Crystal record: Pd2SeS3 (P-3m1)

Pd2SeS3 was modelled from PdSe2 (P-3m1) by replacing 75% of the Se by S in an ordered pattern.

r2SCAN+D3(BJ): meta-GGA DFT (our DFT code), gave the structure
rVV10: plane-wave DFT (our DFT code), relaxed for itself

Computing times, on virtual CPUs of a shared AMD EPYC server
Method | k-points | One run
r2SCAN+D3(BJ) (our DFT code) | 6×5×5 | 54 s on 1 CPU
rVV10 (our DFT code) | 6×5×5 | 33 s on 1 CPU
r2SCAN+rVV10 (VASP) | 6×5×5 | not given
PBEsol+DMFT (w2dynamics) | 8×6×6 | not given
One run is the wall time to compute the 12-atom cell from scratch, at fixed geometry with those k-points, plus any analysis of its bands, orbitals and charges, which differs between methods. DMFT's k-points and times are for primitive cells, which can have fewer atoms, and one run covers its bands and all the iterations of its loop.

The formation energy's elemental references include the S8 molecule. The density of states is a broadened average over interpolated bands, and can be 20% or more from the value at the Fermi level itself.

The crystal is trigonal (P-3m1). Its primitive cell in POSCAR format:
Pd2SeS3
1.0
0 0 4.7987
7.2041 0 0
3.602 6.2389 0
S Se Pd
6 2 4
Direct
0.2473 0.8314 0.3372
0.2473 0.8314 0.8314
0.2473 0.3372 0.8314
0.7527 0.1686 0.1686
0.7527 0.1686 0.6628
0.7527 0.6628 0.1686
0.2974 0.3333 0.3333
0.7026 0.6667 0.6667
0 0 0
0 0 0.5
0 0.5 0
0 0.5 0.5

At 0 K, r2SCAN+D3(BJ) finds no imaginary vibration at the zone centre.

Property | Method and value
Formation energy (eV/atom) | r2SCAN+D3(BJ) gives −0.322, rVV10 gives −0.298
Volume per atom (Å³) | r2SCAN+D3(BJ) gives 17.97, rVV10 gives 19.02
Bulk modulus (GPa) | rVV10 gives 61
Density of states within 0.4 eV of E_F (states/eV per atom) | r2SCAN+D3(BJ) gives 0.32, rVV10 gives 0.38
Shear modulus (GPa) | rVV10 gives 29

It has no band gap in r2SCAN+D3(BJ), and the states at the Fermi level are mainly S p and Pd d. Dynamical mean-field theory (PBEsol+DMFT in w2dynamics; U = 5.1 eV and J = 0.7 eV on Pd d; a static U of 3 eV on S p and 3 eV on Se p) describes the paramagnet at 600 K. Such results depend on U and J, and some true Mott insulators stay metals. The paramagnet is a Fermi liquid. It has a mass enhancement of 1.0 and no large unscreened d moment.